Relaxed structures: Cd6SSe5

In Cd6SSe5, every Cd atom was replaced by Mg, Zn or Hg. Each began in the structure of Cd6SSe5, and the atoms and the lattice relaxed within its symmetry.

Mg6SSe5 (P3m1), relaxed in PBE (GPAW):
{"group": "P3m1", "cell": {"a": 4.219, "c": 20.4}, "sites": [["Mg", "1a", 0, 0, 0.1605], ["Mg", "1a", 0, 0, 0.4993], ["Mg", "1a", 0, 0, 0.8379], ["Mg", "1b", "1/3", "2/3", 0.007], ["Mg", "1b", "1/3", "2/3", 0.33], ["Mg", "1b", "1/3", "2/3", 0.6686], ["S", "1a", 0, 0, 0.0399], ["Se", "1a", 0, 0, 0.3717], ["Se", "1a", 0, 0, 0.7104], ["Se", "1b", "1/3", "2/3", 0.2025], ["Se", "1b", "1/3", "2/3", 0.541], ["Se", "1b", "1/3", "2/3", 0.8796]]}

Hg6SSe5 (P3m1), held on the lattice of Cd6SSe5, relaxed in PBE (GPAW):
{"group": "P3m1", "cell": {"a": 4.343, "c": 21.269}, "sites": [["Hg", "1a", 0, 0, 0.161], ["Hg", "1a", 0, 0, 0.4987], ["Hg", "1a", 0, 0, 0.8366], ["Hg", "1b", "1/3", "2/3", 0.0059], ["Hg", "1b", "1/3", "2/3", 0.3299], ["Hg", "1b", "1/3", "2/3", 0.6677], ["S", "1a", 0, 0, 0.0399], ["Se", "1a", 0, 0, 0.3729], ["Se", "1a", 0, 0, 0.7106], ["Se", "1b", "1/3", "2/3", 0.2041], ["Se", "1b", "1/3", "2/3", 0.5418], ["Se", "1b", "1/3", "2/3", 0.8793]]}
